Relaxed structures: Sb2SSeI2

Shear strain was applied to Sb2SSeI2 between [100] and [001]. The strain is the decrease of the right angle between them, in hundredths of a radian. Indices refer to the conventional cell of the ordered crystal (Pmn21). Only the atoms relaxed in the strained cells.

Sb2SSeI2 (Pmn21), +1.8% shear strain between [100] and [001], relaxed in PBE+D3(BJ) (VASP):
{"group": "Pc", "cell": {"a": 4.081, "b": 8.544, "c": 10.959, "beta": 110.83}, "sites": [["I", "2a", 0.6794, 0.2724, 0.1706], ["I", "2a", 0.818, 0.246, 0.8281], ["S", "2a", 0.4567, 0.4052, 0.4538], ["Sb", "2a", 0.1206, 0.3764, 0.6242], ["Sb", "2a", 0.3763, 0.129, 0.3712], ["Se", "2a", 0.049, 0.0784, 0.5521]]}

Sb2SSeI2 (Pmn21), +3.6% shear strain between [100] and [001], relaxed in PBE+D3(BJ) (VASP):
{"group": "Pc", "cell": {"a": 4.082, "b": 8.544, "c": 10.891, "beta": 109.93}, "sites": [["I", "2a", 0.6886, 0.2728, 0.1709], ["I", "2a", 0.8075, 0.2456, 0.8279], ["S", "2a", 0.4596, 0.4052, 0.4538], ["Sb", "2a", 0.1169, 0.3761, 0.6242], ["Sb", "2a", 0.3815, 0.1289, 0.3712], ["Se", "2a", 0.0459, 0.0782, 0.552]]}

Sb2SSeI2 (Pmn21), +5.4% shear strain between [100] and [001], relaxed in PBE+D3(BJ) (VASP):
{"group": "Pc", "cell": {"a": 4.082, "b": 8.544, "c": 10.824, "beta": 109.03}, "sites": [["I", "2a", 0.6983, 0.2735, 0.1713], ["I", "2a", 0.7966, 0.2449, 0.8276], ["S", "2a", 0.4626, 0.4051, 0.4539], ["Sb", "2a", 0.1132, 0.3758, 0.6241], ["Sb", "2a", 0.3866, 0.1288, 0.3712], ["Se", "2a", 0.0428, 0.0779, 0.5519]]}
